Relaxed structures: Se

In pure Se, one Se atom in 27 was replaced by Br or Sb. All runs used one cell of 27 atoms, in which the atoms and the lattice relaxed.

Se (P3221), relaxed in PBE+D3(BJ) (Quantum ESPRESSO):
{"group": "P3_221", "cell": {"a": 4.127, "c": 5.119}, "sites": [["Se", "3a", 0, 0.7598, "1/3"]]}

Br substituting for Se in Se (P3221), 1 in 27, spin-polarized, relaxed in PBE+D3(BJ) (Quantum ESPRESSO):
27
Lattice="-0.0185 7.0186 5.2748 6.0875 3.4933 -5.2748 -6.0647 3.5015 -5.2433" pbc="T T T"
Br -0.43 6.221 -8.763
Se -0.567 8.194 -6.725
Se -1.057 10.391 -5.308
Se -1.045 3.454 -5.16
Se -3.098 7.006 -5.222
Se 0.895 7.122 -5.186
Se 3.548 6.125 -3.557
Se -2.525 2.624 -3.452
Se 1.528 2.652 -3.535
Se -4.56 6.118 -3.489
Se -0.527 6.175 -3.453
Se -2.549 9.602 -3.489
Se 1.546 9.649 -3.473
Se 1.526 4.333 -1.76
Se -4.522 7.829 -1.755
Se 3.528 7.822 -1.849
Se -2.533 4.34 -1.721
Se -0.514 7.857 -1.711
Se -2.611 11.288 -1.669
Se 1.518 11.342 -1.715
Se -4.759 10.614 -0.253
Se -1.048 3.483 -0.012
Se -3.084 6.995 0.026
Se 0.987 6.99 -0.023
Se 2.989 10.493 -0.019
Se -0.463 6.138 1.719
Se -0.354 7.843 3.453

Sb substituting for Se in Se (P3221), 1 in 27, relaxed in PBE+D3(BJ) (Quantum ESPRESSO):
27
Lattice="-0.0187 7.1646 5.2064 6.2141 3.5661 -5.2064 -6.0892 3.5156 -5.0886" pbc="T T T"
Sb -0.518 6.005 -8.573
Se -0.419 7.988 -6.784
Se -0.932 3.541 -5.098
Se 1.036 7.044 -5.111
Se -0.993 10.662 -5.121
Se -3.011 7.091 -5.046
Se 3.311 3.465 -4.935
Se 1.62 9.922 -3.476
Se -2.485 2.703 -3.416
Se 1.68 2.734 -3.374
Se -4.535 6.245 -3.366
Se -0.438 6.262 -3.366
Se 3.677 6.3 -3.435
Se -2.464 9.831 -3.366
Se 1.439 11.7 -1.915
Se 3.626 8.064 -1.752
Se -2.541 4.386 -1.684
Se 1.606 4.453 -1.671
Se -4.564 7.987 -1.686
Se -0.44 8.009 -1.678
Se -2.48 11.521 -1.611
Se -1.052 3.527 0.04
Se -3.068 7.151 0.027
Se 1.035 7.157 0.034
Se -5.083 10.681 0.051
Se -0.479 6.286 1.722
Se -0.539 7.953 3.467
